Relaxed structures: InGaAl2O6

One point defect at a time was put into InGaAl2O6: Ga vacancy; Al-on-Ga antisite; Ga-on-In antisite. The perfect cell has 40 atoms. Its lattice was held, and the atoms relaxed.

A neutral Ga-on-In antisite in InGaAl2O6 (R3), 40-atom cell, relaxed in PBEsol (VASP):
{"group": "R3", "cell": {"a": 10.07, "c": 13.425}, "sites": [["Al", "3a", 0, 0, 0.1454], ["Al", "3a", 0, 0, 0.353], ["Al", "9b", 0.1658, 0.8316, 0.6857], ["Al", "9b", 0.1685, 0.338, 0.4787], ["Ga", "3a", 0, 0, 0.6496], ["Ga", "3a", 0, 0, 0.8576], ["Ga", "9b", 0.0044, 0.5016, 0.6468], ["In", "9b", 0.1661, 0.8326, 0.1954], ["O", "9b", 0.0048, 0.3343, 0.0785], ["O", "9b", 0.0054, 0.8361, 0.0808], ["O", "9b", 0.034, 0.6858, 0.5856], ["O", "9b", 0.0355, 0.1886, 0.5849], ["O", "9b", 0.1501, 0.0176, 0.2513], ["O", "9b", 0.1582, 0.1574, 0.7492], ["O", "9b", 0.1611, 0.6667, 0.0804], ["O", "9b", 0.1643, 0.4806, 0.5807]]}
